Relaxed structures: CuBi2

In CuBi2, one Cu atom in 8 was replaced by Ni, Ag or Pt. All runs used one cell of 24 atoms, in which the atoms and the lattice relaxed.

CuBi2 (I4/mcm), relaxed in PBEsol (VASP):
{"group": "I4/mcm", "cell": {"a": 7.087, "c": 5.583}, "sites": [["Bi", "8h", 0.1657, 0.3343, 0.5], ["Cu", "4a", 0, 0, 0.25]]}

Ni substituting for Cu in CuBi2 (I4/mcm), 1 in 8, relaxed in PBEsol (VASP):
{"group": "I422", "cell": {"a": 9.985, "c": 11.174}, "sites": [["Bi", "16k", 0.0834, 0.2413, 0.8754], ["Bi", "16k", 0.0852, 0.2536, 0.3759], ["Cu", "2b", 0, 0, 0.5], ["Cu", "4c", 0, 0.5, 0], ["Cu", "4d", 0, 0.5, 0.25], ["Cu", "4e", 0, 0, 0.2585], ["Ni", "2a", 0, 0, 0]]}

Ag substituting for Cu in CuBi2 (I4/mcm), 1 in 8, relaxed in PBEsol (VASP):
{"group": "I422", "cell": {"a": 10.069, "c": 11.223}, "sites": [["Ag", "2a", 0, 0, 0], ["Bi", "16k", 0.0761, 0.257, 0.8674], ["Bi", "16k", 0.0943, 0.2491, 0.3814], ["Cu", "2b", 0, 0, 0.5], ["Cu", "4c", 0, 0.5, 0], ["Cu", "4d", 0, 0.5, 0.25], ["Cu", "4e", 0, 0, 0.2642]]}

Pt substituting for Cu in CuBi2 (I4/mcm), 1 in 8, relaxed in PBEsol (VASP):
{"group": "I422", "cell": {"a": 10.043, "c": 11.148}, "sites": [["Bi", "16k", 0.0838, 0.2515, 0.3742], ["Bi", "16k", 0.0866, 0.2489, 0.8749], ["Cu", "2b", 0, 0, 0.5], ["Cu", "4c", 0, 0.5, 0], ["Cu", "4d", 0, 0.5, 0.25], ["Cu", "4e", 0, 0, 0.255], ["Pt", "2a", 0, 0, 0]]}
